Relaxed structures: YLu5Ru4Ni2

Hydrostatic pressure was applied to YLu5Ru4Ni2. The atoms and the lattice relaxed at each pressure.

YLu5Ru4Ni2 (I4/mmm), at 1.5 GPa, relaxed in r2SCAN:
{"group": "I4/mmm", "cell": {"a": 4.701, "c": 19.539}, "sites": [["Lu", "2a", 0, 0, 0], ["Lu", "4e", 0, 0, 0.1669], ["Lu", "4e", 0, 0, 0.3322], ["Ni", "4d", 0, 0.5, 0.25], ["Ru", "8g", 0, 0.5, 0.0881], ["Y", "2b", 0, 0, 0.5]]}

YLu5Ru4Ni2 (I4/mmm), at 1.5 GPa, relaxed in PBEsol:
{"group": "I4/mmm", "cell": {"a": 4.66, "c": 19.376}, "sites": [["Lu", "2a", 0, 0, 0], ["Lu", "4e", 0, 0, 0.1671], ["Lu", "4e", 0, 0, 0.3321], ["Ni", "4d", 0, 0.5, 0.25], ["Ru", "8g", 0, 0.5, 0.0878], ["Y", "2b", 0, 0, 0.5]]}

YLu5Ru4Ni2 (I4/mmm), at 1.5 GPa, relaxed in HSE06:
{"group": "I4/mmm", "cell": {"a": 4.725, "c": 19.582}, "sites": [["Lu", "2a", 0, 0, 0], ["Lu", "4e", 0, 0, 0.166], ["Lu", "4e", 0, 0, 0.3334], ["Ni", "4d", 0, 0.5, 0.25], ["Ru", "8g", 0, 0.5, 0.0878], ["Y", "2b", 0, 0, 0.5]]}

YLu5Ru4Ni2 (I4/mmm), at 3 GPa, relaxed in r2SCAN:
{"group": "I4/mmm", "cell": {"a": 4.683, "c": 19.464}, "sites": [["Lu", "2a", 0, 0, 0], ["Lu", "4e", 0, 0, 0.1671], ["Lu", "4e", 0, 0, 0.332], ["Ni", "4d", 0, 0.5, 0.25], ["Ru", "8g", 0, 0.5, 0.088], ["Y", "2b", 0, 0, 0.5]]}

YLu5Ru4Ni2 (I4/mmm), at 3 GPa, relaxed in PBEsol:
{"group": "I4/mmm", "cell": {"a": 4.643, "c": 19.303}, "sites": [["Lu", "2a", 0, 0, 0], ["Lu", "4e", 0, 0, 0.1672], ["Lu", "4e", 0, 0, 0.3319], ["Ni", "4d", 0, 0.5, 0.25], ["Ru", "8g", 0, 0.5, 0.0878], ["Y", "2b", 0, 0, 0.5]]}

YLu5Ru4Ni2 (I4/mmm), at 3 GPa, relaxed in HSE06:
{"group": "I4/mmm", "cell": {"a": 4.706, "c": 19.503}, "sites": [["Lu", "2a", 0, 0, 0], ["Lu", "4e", 0, 0, 0.1662], ["Lu", "4e", 0, 0, 0.3332], ["Ni", "4d", 0, 0.5, 0.25], ["Ru", "8g", 0, 0.5, 0.0878], ["Y", "2b", 0, 0, 0.5]]}

YLu5Ru4Ni2 (I4/mmm), at 4.5 GPa, relaxed in r2SCAN:
{"group": "I4/mmm", "cell": {"a": 4.666, "c": 19.391}, "sites": [["Lu", "2a", 0, 0, 0], ["Lu", "4e", 0, 0, 0.1672], ["Lu", "4e", 0, 0, 0.3319], ["Ni", "4d", 0, 0.5, 0.25], ["Ru", "8g", 0, 0.5, 0.088], ["Y", "2b", 0, 0, 0.5]]}

YLu5Ru4Ni2 (I4/mmm), at 4.5 GPa, relaxed in PBEsol:
{"group": "I4/mmm", "cell": {"a": 4.627, "c": 19.234}, "sites": [["Lu", "2a", 0, 0, 0], ["Lu", "4e", 0, 0, 0.1674], ["Lu", "4e", 0, 0, 0.3318], ["Ni", "4d", 0, 0.5, 0.25], ["Ru", "8g", 0, 0.5, 0.0878], ["Y", "2b", 0, 0, 0.5]]}

YLu5Ru4Ni2 (I4/mmm), at 4.5 GPa, relaxed in HSE06:
{"group": "I4/mmm", "cell": {"a": 4.688, "c": 19.427}, "sites": [["Lu", "2a", 0, 0, 0], ["Lu", "4e", 0, 0, 0.1664], ["Lu", "4e", 0, 0, 0.333], ["Ni", "4d", 0, 0.5, 0.25], ["Ru", "8g", 0, 0.5, 0.0878], ["Y", "2b", 0, 0, 0.5]]}
